Relaxed structures: Ta2Nb2Mn

In Ta2Nb2Mn, a fraction x of the Mn atoms was replaced by Fe. Every composition used one cell of 10 atoms with 2 of these sites, and the atoms and the lattice relaxed.

Ta2Nb2Mn (Fmmm), relaxed in r2SCAN:
{"group": "Fmmm", "cell": {"a": 4.482, "b": 4.487, "c": 16.331}, "sites": [["Mn", "4a", 0, 0, 0], ["Nb", "8i", 0, 0, 0.1992], ["Ta", "8i", 0, 0, 0.4088]]}

Ta2Nb2Mn (started in Fmmm), relaxed in PBEsol (doubtful: it relaxed to a cell whose proportions differ from the given one's by over 8%):
{"group": "I4/mmm", "cell": {"a": 3.155, "c": 16.111}, "sites": [["Mn", "2a", 0, 0, 0], ["Nb", "4e", 0, 0, 0.1994], ["Ta", "4e", 0, 0, 0.4081]]}

Ta2Nb2Mn (Fmmm), relaxed in r2SCAN+rVV10:
{"group": "Fmmm", "cell": {"a": 4.472, "b": 4.475, "c": 16.272}, "sites": [["Mn", "4a", 0, 0, 0], ["Nb", "8i", 0, 0, 0.1993], ["Ta", "8i", 0, 0, 0.4087]]}

Ta2Nb2Mn (Fmmm), relaxed in HSE06:
{"group": "Fmmm", "cell": {"a": 4.467, "b": 4.469, "c": 16.423}, "sites": [["Mn", "4a", 0, 0, 0], ["Nb", "8i", 0, 0, 0.1995], ["Ta", "8i", 0, 0, 0.4094]]}

Ta2Nb2Mn (Fmmm), relaxed in HISS:
{"group": "Fmmm", "cell": {"a": 4.455, "b": 4.457, "c": 16.591}, "sites": [["Mn", "4a", 0, 0, 0], ["Nb", "8i", 0, 0, 0.1988], ["Ta", "8i", 0, 0, 0.4104]]}

Ta4Nb4MnFe (Cmmm), relaxed in r2SCAN+rVV10:
{"group": "Cmmm", "cell": {"a": 4.475, "b": 16.189, "c": 4.481}, "sites": [["Fe", "2a", 0, 0, 0], ["Mn", "2c", 0, 0.5, 0.5], ["Nb", "4i", 0, 0.1994, 0], ["Nb", "4j", 0, 0.3006, 0.5], ["Ta", "4i", 0, 0.4079, 0], ["Ta", "4j", 0, 0.0922, 0.5]]}

Ta4Nb4MnFe (Cmmm), relaxed in HSE06:
{"group": "Cmmm", "cell": {"a": 4.48, "b": 16.262, "c": 4.485}, "sites": [["Fe", "2a", 0, 0, 0], ["Mn", "2c", 0, 0.5, 0.5], ["Nb", "4i", 0, 0.1999, 0], ["Nb", "4j", 0, 0.2997, 0.5], ["Ta", "4i", 0, 0.4079, 0], ["Ta", "4j", 0, 0.0921, 0.5]]}

Ta4Nb4MnFe (Cmmm), relaxed in HISS:
{"group": "Cmmm", "cell": {"a": 4.471, "b": 16.424, "c": 4.467}, "sites": [["Fe", "2a", 0, 0, 0], ["Mn", "2c", 0, 0.5, 0.5], ["Nb", "4i", 0, 0.1994, 0], ["Nb", "4j", 0, 0.3001, 0.5], ["Ta", "4i", 0, 0.4088, 0], ["Ta", "4j", 0, 0.0913, 0.5]]}

Ta2Nb2Fe (I4/mmm), spin-polarized, relaxed in r2SCAN:
{"group": "I4/mmm", "cell": {"a": 3.207, "c": 16.066}, "sites": [["Fe", "2a", 0, 0, 0], ["Nb", "4e", 0, 0, 0.1996], ["Ta", "4e", 0, 0, 0.4075]]}

Ta2Nb2Fe (started in I4/mmm), spin-polarized, relaxed in PBEsol (doubtful: it relaxed to a cell whose proportions differ from the given one's by over 8%):
{"group": "Fmmm", "cell": {"a": 4.482, "b": 4.485, "c": 15.945}, "sites": [["Fe", "4a", 0, 0, 0], ["Nb", "8i", 0, 0, 0.1994], ["Ta", "8i", 0, 0, 0.4078]]}

Ta2Nb2Fe (started in I4/mmm), spin-polarized, relaxed in HSE06:
{"group": "Fmmm", "cell": {"a": 4.556, "b": 4.558, "c": 16.092}, "sites": [["Fe", "4a", 0, 0, 0], ["Nb", "8i", 0, 0, 0.2], ["Ta", "8i", 0, 0, 0.4061]]}

Ta2Nb2Fe (started in I4/mmm), spin-polarized, relaxed in HISS:
{"group": "Fmmm", "cell": {"a": 4.553, "b": 4.556, "c": 16.202}, "sites": [["Fe", "4a", 0, 0, 0], ["Nb", "8i", 0, 0, 0.1999], ["Ta", "8i", 0, 0, 0.4058]]}
